Relaxed structures: Sc2Fe3Ir

In Sc2Fe3Ir, every Fe atom was replaced by Mn, Co or Ru. Each began in the structure of Sc2Fe3Ir, and the atoms and the lattice relaxed within its symmetry.

Sc2Fe3Ir (R-3m), spin-polarized, relaxed in HSE06 (doubtful):
{"group": "R-3m", "cell": {"a": 5.057, "c": 12.857}, "sites": [["Fe", "9d", 0, 0.5, 0.5], ["Ir", "3a", 0, 0, 0], ["Sc", "6c", 0, 0, 0.375]]}

Sc2Mn3Ir (R-3m), spin-polarized, relaxed in r2SCAN (doubtful):
{"group": "R-3m", "cell": {"a": 5.201, "c": 12.655}, "sites": [["Ir", "3a", 0, 0, 0], ["Mn", "9d", 0, 0.5, 0.5], ["Sc", "6c", 0, 0, 0.3742]]}

Sc2Mn3Ir (R-3m), spin-polarized, relaxed in HSE06 (doubtful):
{"group": "R-3m", "cell": {"a": 5.352, "c": 13.177}, "sites": [["Ir", "3a", 0, 0, 0], ["Mn", "9d", 0, 0.5, 0.5], ["Sc", "6c", 0, 0, 0.3685]]}

Sc2Co3Ir (R-3m), relaxed in HSE06:
{"group": "R-3m", "cell": {"a": 4.811, "c": 12.349}, "sites": [["Co", "9d", 0, 0.5, 0.5], ["Ir", "3a", 0, 0, 0], ["Sc", "6c", 0, 0, 0.3783]]}

Sc2Ru3Ir (R-3m), relaxed in HSE06:
{"group": "R-3m", "cell": {"a": 5.061, "c": 13.042}, "sites": [["Ir", "3a", 0, 0, 0], ["Ru", "9d", 0, 0.5, 0.5], ["Sc", "6c", 0, 0, 0.3787]]}

Sc2Ru3Ir (R-3m), held on the lattice of Sc2Fe3Ir, relaxed in PBEsol:
{"group": "R-3m", "cell": {"a": 4.842, "c": 12.569}, "sites": [["Ir", "3a", 0, 0, 0], ["Ru", "9d", 0, 0.5, 0.5], ["Sc", "6c", 0, 0, 0.3767]]}

Sc2Ru3Ir (R-3m), held on the lattice of Sc2Fe3Ir, relaxed in r2SCAN:
{"group": "R-3m", "cell": {"a": 4.998, "c": 12.702}, "sites": [["Ir", "3a", 0, 0, 0], ["Ru", "9d", 0, 0.5, 0.5], ["Sc", "6c", 0, 0, 0.3767]]}

Sc2Ru3Ir (R-3m), held on the lattice of Sc2Fe3Ir, relaxed in HSE06:
{"group": "R-3m", "cell": {"a": 5.057, "c": 12.858}, "sites": [["Ir", "3a", 0, 0, 0], ["Ru", "9d", 0, 0.5, 0.5], ["Sc", "6c", 0, 0, 0.3778]]}
